Computed properties of Hf4Se3STe4 (Cm)

Hf4Se3STe4 was derived from HfSTe (P2/m; itself made from HfS2 by substitution) by replacing 75% of the S by Se in an ordered pattern.

The geometry is from r2SCAN+D3(BJ) (VASP, 450 eV cutoff) under symmetry constraints. Values from rev-vdW-DF2 (VASP) follow a separate relaxation.

Computing times, on virtual CPUs of a shared Intel Xeon server
Method | k-points | One run
r2SCAN+D3(BJ) (VASP) | 6×6×6 | not given
r2SCAN+D3(BJ) (GPAW) | 6×6×6 | 6.3 min on 8 CPUs
rev-vdW-DF2 (VASP) | 6×6×6 | not given
MS1 (VASP) | 6×6×6 | not given
HSE06+D3(BJ) (VASP) | 6×6×6 | not given
One run is the wall time to compute the 12-atom cell from scratch, at fixed geometry with those k-points, plus any analysis of its bands, orbitals and charges, which differs between methods. HSE06+D3(BJ) (VASP) takes its exact exchange from every second k-point along each axis.

The formation energy's elemental references include the S8 molecule.

Property | r2SCAN+D3(BJ) | rev-vdW-DF2
Formation energy (eV/atom) | −1.301 | −1.118
Volume per atom (Å³) | 27.77 | 27.24

It has no band gap in r2SCAN+D3(BJ).

The crystal is monoclinic (Cm). Its primitive cell in fractional coordinates:
a, b, c = 7.653, 7.65, 7.618 Å; α, β, γ = 101.71°, 59.85°, 120.01°
Se 0.0441 0.3182 0.23
Se 0.9543 0.683 0.7745
Se 0.4518 0.681 0.7774
S 0.5588 0.3187 0.2012
Te 0.982 0.1841 0.7226
Te 0.4795 0.1841 0.7226
Te 0.5179 0.8164 0.2799
Te 0.0185 0.8164 0.2799
Hf 0.9986 0.9995 0.0022
Hf 0.5007 0.0032 0.0018
Hf 0.9943 0.4977 0.004
Hf 0.4994 0.4977 0.004